Computed properties of Cd7In (Fm-3m)

Cd7In was derived from Au7In (Fm-3m) by replacing Au by Cd.

r2SCAN: meta-GGA DFT (our DFT code), gave the structure
HSE06: hybrid DFT (our DFT code), relaxed for itself
PBEsol: plane-wave DFT (our DFT code), relaxed for itself
PET-OMat-S: machine-learned potential, relaxed for itself

Computing times, on virtual CPUs of a shared AMD EPYC server
Method | k-points | One run
r2SCAN (our DFT code) | 8×8×8 | 46 s on 1 CPU
r2SCAN (VASP) | 8×8×8 | not given
PBEsol (our DFT code) | 8×8×8 | 33 s on 1 CPU
MS1 (VASP) | 8×8×8 | not given
r2SCAN+SOC (our DFT code) | 8×8×8 | 2.1 min on 4 CPUs
HSE06 (our DFT code) | 7×7×7 | 68 s on 12 CPUs
PET-OMat-S | n/a | under 1 s on 1 CPU
One run is the wall time to compute the 8-atom cell from scratch, at fixed geometry with those k-points, plus any analysis of its bands, orbitals and charges, which differs between methods.

HSE06 tends to make a metal's bands too wide and its moments too large, so a GGA is often nearer to measurement. The density of states is a broadened average over interpolated bands, and can be 20% or more from the value at the Fermi level itself.

Property | Method and value
Formation energy (eV/atom) | r2SCAN gives 0.031, HSE06 gives 0.006, PBEsol gives 0.027, PET-OMat-S gives 0.018
Volume per atom (Å³) | r2SCAN gives 22.29, HSE06 gives 22.80, PBEsol gives 21.53, PET-OMat-S gives 23.34
Bulk modulus (GPa) | PBEsol gives 56, PET-OMat-S gives 35
Density of states at E_F (states/eV per atom) | r2SCAN gives 0.32, HSE06 gives 0.30, PBEsol gives 0.33
Highest phonon at Γ (cm⁻¹) | PBEsol gives 133, PET-OMat-S gives 127

It has no band gap in r2SCAN, and the states at the Fermi level are mainly Cd p and Cd s. It has none in HSE06 either.

At 0 K, PBEsol finds no imaginary vibration at the zone centre. In r2SCAN it is unstable against its elements.

{"space_group": "Fm-3m (No. 225)", "abc_angstrom": [8.935, 8.935, 8.935], "angles": [90, 90, 90], "sites": [["In", "4b", 0, 0, 0.5], ["Cd", "4a", 0, 0, 0], ["Cd", "24d", 0, 0.25, 0.25]]}